Relaxed structures: La2NP

Biaxial strain was applied to La2NP in the (0001) plane. Positive strain is tensile. Indices refer to the conventional cell of the ordered crystal (R-3m). On the cubic axes of the simpler crystal in which N and P aren't told apart, (0001) is of the type {111}. The atoms and the rest of the lattice relaxed, so that the only stress is the imposed one.

La2NP (R-3m), -1% biaxial strain in the (0001) plane, relaxed in PBE:
{"group": "R-3m", "cell": {"a": 3.945, "c": 20.08}, "sites": [["La", "6c", 0, 0, 0.2599], ["N", "3a", 0, 0, 0], ["P", "3b", 0, 0, 0.5]]}

La2NP (R-3m), -0.5% biaxial strain in the (0001) plane, relaxed in PBE:
{"group": "R-3m", "cell": {"a": 3.965, "c": 20.003}, "sites": [["La", "6c", 0, 0, 0.2598], ["N", "3a", 0, 0, 0], ["P", "3b", 0, 0, 0.5]]}

La2NP (R-3m), +0.5% biaxial strain in the (0001) plane, relaxed in PBE:
{"group": "R-3m", "cell": {"a": 4.005, "c": 19.85}, "sites": [["La", "6c", 0, 0, 0.2598], ["N", "3a", 0, 0, 0], ["P", "3b", 0, 0, 0.5]]}

La2NP (R-3m), +1% biaxial strain in the (0001) plane, relaxed in PBE:
{"group": "R-3m", "cell": {"a": 4.025, "c": 19.774}, "sites": [["La", "6c", 0, 0, 0.2598], ["N", "3a", 0, 0, 0], ["P", "3b", 0, 0, 0.5]]}

La2NP (R-3m), +1% biaxial strain in the (0001) plane, other dimensions held, relaxed in PBE:
{"group": "R-3m", "cell": {"a": 4.025, "c": 19.926}, "sites": [["La", "6c", 0, 0, 0.2597], ["N", "3a", 0, 0, 0], ["P", "3b", 0, 0, 0.5]]}
